Relaxed structures: Ga4As3N

In Ga4As3N, every As atom was replaced by P, Sb or Bi. Each began in the structure of Ga4As3N, and the atoms and the lattice relaxed within its symmetry.

Ga4As3N (Pm-3m), relaxed in LDA (GPAW):
{"group": "Pm-3m", "cell": {"a": 5.079}, "sites": [["As", "3d", 0, 0, 0.5], ["Ga", "1a", 0, 0, 0], ["Ga", "3c", 0, 0.5, 0.5], ["N", "1b", 0.5, 0.5, 0.5]]}

Ga4As3N (Pm-3m), relaxed in BEEF-vdW (VASP):
{"group": "Pm-3m", "cell": {"a": 5.236}, "sites": [["As", "3d", 0, 0, 0.5], ["Ga", "1a", 0, 0, 0], ["Ga", "3c", 0, 0.5, 0.5], ["N", "1b", 0.5, 0.5, 0.5]]}

Ga4As3N (Pm-3m), relaxed in LAK (VASP):
{"group": "Pm-3m", "cell": {"a": 5.199}, "sites": [["As", "3d", 0, 0, 0.5], ["Ga", "1a", 0, 0, 0], ["Ga", "3c", 0, 0.5, 0.5], ["N", "1b", 0.5, 0.5, 0.5]]}

Ga4P3N (Pm-3m), unstable to distortion according to a learned potential, relaxed in r2SCAN (VASP):
{"group": "Pm-3m", "cell": {"a": 4.944}, "sites": [["Ga", "1a", 0, 0, 0], ["Ga", "3c", 0, 0.5, 0.5], ["N", "1b", 0.5, 0.5, 0.5], ["P", "3d", 0, 0, 0.5]]}

Ga4P3N (Pm-3m), unstable to distortion according to a learned potential, relaxed in PBEsol (VASP):
{"group": "Pm-3m", "cell": {"a": 4.925}, "sites": [["Ga", "1a", 0, 0, 0], ["Ga", "3c", 0, 0.5, 0.5], ["N", "1b", 0.5, 0.5, 0.5], ["P", "3d", 0, 0, 0.5]]}

Ga4P3N (Pm-3m), unstable to distortion according to a learned potential, relaxed in LDA (GPAW):
{"group": "Pm-3m", "cell": {"a": 4.91}, "sites": [["Ga", "1a", 0, 0, 0], ["Ga", "3c", 0, 0.5, 0.5], ["N", "1b", 0.5, 0.5, 0.5], ["P", "3d", 0, 0, 0.5]]}

Ga4P3N (Pm-3m), unstable to distortion according to a learned potential, relaxed in BEEF-vdW (VASP):
{"group": "Pm-3m", "cell": {"a": 5.009}, "sites": [["Ga", "1a", 0, 0, 0], ["Ga", "3c", 0, 0.5, 0.5], ["N", "1b", 0.5, 0.5, 0.5], ["P", "3d", 0, 0, 0.5]]}

Ga4P3N (Pm-3m), unstable to distortion according to a learned potential, relaxed in LAK (VASP):
{"group": "Pm-3m", "cell": {"a": 4.982}, "sites": [["Ga", "1a", 0, 0, 0], ["Ga", "3c", 0, 0.5, 0.5], ["N", "1b", 0.5, 0.5, 0.5], ["P", "3d", 0, 0, 0.5]]}

Ga4Sb3N (Pm-3m), unstable to distortion according to a learned potential, relaxed in PBEsol (VASP):
{"group": "Pm-3m", "cell": {"a": 5.479}, "sites": [["Ga", "1a", 0, 0, 0], ["Ga", "3c", 0, 0.5, 0.5], ["N", "1b", 0.5, 0.5, 0.5], ["Sb", "3d", 0, 0, 0.5]]}

Ga4Sb3N (Pm-3m), unstable to distortion according to a learned potential, relaxed in LDA (GPAW):
{"group": "Pm-3m", "cell": {"a": 5.422}, "sites": [["Ga", "1a", 0, 0, 0], ["Ga", "3c", 0, 0.5, 0.5], ["N", "1b", 0.5, 0.5, 0.5], ["Sb", "3d", 0, 0, 0.5]]}

Ga4Sb3N (Pm-3m), unstable to distortion according to a learned potential, relaxed in BEEF-vdW (VASP):
{"group": "Pm-3m", "cell": {"a": 5.628}, "sites": [["Ga", "1a", 0, 0, 0], ["Ga", "3c", 0, 0.5, 0.5], ["N", "1b", 0.5, 0.5, 0.5], ["Sb", "3d", 0, 0, 0.5]]}

Ga4Sb3N (Pm-3m), unstable to distortion according to a learned potential, relaxed in LAK (VASP):
{"group": "Pm-3m", "cell": {"a": 5.636}, "sites": [["Ga", "1a", 0, 0, 0], ["Ga", "3c", 0, 0.5, 0.5], ["N", "1b", 0.5, 0.5, 0.5], ["Sb", "3d", 0, 0, 0.5]]}

Ga4Bi3N (Pm-3m), unstable to distortion according to a learned potential, relaxed in PBEsol (VASP):
{"group": "Pm-3m", "cell": {"a": 5.655}, "sites": [["Bi", "3d", 0, 0, 0.5], ["Ga", "1a", 0, 0, 0], ["Ga", "3c", 0, 0.5, 0.5], ["N", "1b", 0.5, 0.5, 0.5]]}

Ga4Bi3N (Pm-3m), unstable to distortion according to a learned potential, relaxed in LDA (GPAW):
{"group": "Pm-3m", "cell": {"a": 5.589}, "sites": [["Bi", "3d", 0, 0, 0.5], ["Ga", "1a", 0, 0, 0], ["Ga", "3c", 0, 0.5, 0.5], ["N", "1b", 0.5, 0.5, 0.5]]}

Ga4Bi3N (Pm-3m), unstable to distortion according to a learned potential, relaxed in BEEF-vdW (VASP):
{"group": "Pm-3m", "cell": {"a": 5.842}, "sites": [["Bi", "3d", 0, 0, 0.5], ["Ga", "1a", 0, 0, 0], ["Ga", "3c", 0, 0.5, 0.5], ["N", "1b", 0.5, 0.5, 0.5]]}

Ga4Bi3N (Pm-3m), unstable to distortion according to a learned potential, relaxed in LAK (VASP):
{"group": "Pm-3m", "cell": {"a": 5.866}, "sites": [["Bi", "3d", 0, 0, 0.5], ["Ga", "1a", 0, 0, 0], ["Ga", "3c", 0, 0.5, 0.5], ["N", "1b", 0.5, 0.5, 0.5]]}

Ga4P3N (Pm-3m), held on the lattice of Ga4As3N, relaxed in r2SCAN (VASP):
{"group": "Pm-3m", "cell": {"a": 5.129}, "sites": [["Ga", "1a", 0, 0, 0], ["Ga", "3c", 0, 0.5, 0.5], ["N", "1b", 0.5, 0.5, 0.5], ["P", "3d", 0, 0, 0.5]]}

Ga4P3N (Pm-3m), held on the lattice of Ga4As3N, relaxed in PBEsol (VASP):
{"group": "Pm-3m", "cell": {"a": 5.114}, "sites": [["Ga", "1a", 0, 0, 0], ["Ga", "3c", 0, 0.5, 0.5], ["N", "1b", 0.5, 0.5, 0.5], ["P", "3d", 0, 0, 0.5]]}

Ga4P3N (Pm-3m), held on the lattice of Ga4As3N, relaxed in LDA (GPAW):
{"group": "Pm-3m", "cell": {"a": 5.079}, "sites": [["Ga", "1a", 0, 0, 0], ["Ga", "3c", 0, 0.5, 0.5], ["N", "1b", 0.5, 0.5, 0.5], ["P", "3d", 0, 0, 0.5]]}

Ga4P3N (Pm-3m), held on the lattice of Ga4As3N, relaxed in BEEF-vdW (VASP):
{"group": "Pm-3m", "cell": {"a": 5.236}, "sites": [["Ga", "1a", 0, 0, 0], ["Ga", "3c", 0, 0.5, 0.5], ["N", "1b", 0.5, 0.5, 0.5], ["P", "3d", 0, 0, 0.5]]}

Ga4P3N (Pm-3m), held on the lattice of Ga4As3N, relaxed in LAK (VASP):
{"group": "Pm-3m", "cell": {"a": 5.199}, "sites": [["Ga", "1a", 0, 0, 0], ["Ga", "3c", 0, 0.5, 0.5], ["N", "1b", 0.5, 0.5, 0.5], ["P", "3d", 0, 0, 0.5]]}
